Crystal record: ZrTaF6 (I4/mmm)

This crystal was built from ZrVF6 (Fm-3m) by replacing V by Ta.

The geometry is from PBEsol (420 eV cutoff) under symmetry constraints. Values from the machine-learned potential MACE-MPA-0 follow a separate relaxation.

Computing times, on virtual CPUs of a shared Intel Xeon (Granite Rapids) server
Method | k-points | One run
PBEsol | 6×6×4 | 2.3 min on 1 CPU
r2SCAN+rVV10 | 6×6×4 | 75 s on 1 CPU
HSE06 | 3×3×2 | 1.9 min on 4 CPUs
MACE-MPA-0 | n/a | under 1 s on 1 CPU
One run is the wall time to compute the 16-atom cell from scratch, at fixed geometry with those k-points, plus any analysis of its bands, orbitals and charges, which differs between methods.

To within 0.02 Å, the relaxed crystal has the higher symmetry Fm-3m. A machine-learned potential finds that this structure, once disturbed, distorts and gains at least 6 meV per atom. In a test of crystals so near a higher symmetry, about one in twenty had stopped over 1 meV per atom short of its minimum. The density of states is a broadened average over interpolated bands, and can be 20% or more from the value at the Fermi level itself.

The crystal is tetragonal (I4/mmm). Its 16-atom cell in POSCAR format:
ZrTaF6
1.0
0 4.1306 4.1306
0 -4.1306 4.1306
8.2635 0 0
F Ta Zr
12 2 2
Direct
0.2465 0.2465 0.5
0.2465 0.7535 0.5
0.7535 0.7535 0.5
0 0 0.2536
0 0 0.7464
0.7535 0.2465 0.5
0.7465 0.7465 0
0.7465 0.2535 0
0.2535 0.2535 0
0.5 0.5 0.7536
0.5 0.5 0.2464
0.2535 0.7465 0
0 0 0.5
0.5 0.5 0
0 0 0
0.5 0.5 0.5

Property | PBEsol | MACE-MPA-0
Formation energy (eV/atom) | −2.843 | n/a
Volume per atom (Å³) | 17.62 | 19.00
Density of states within 0.4 eV of E_F (states/eV per atom) | 0.73 | n/a

It has no band gap in PBEsol, and the states at the Fermi level are mainly Ta d and Zr d.

At 0 K, PBEsol finds almost no stiffness against one strain.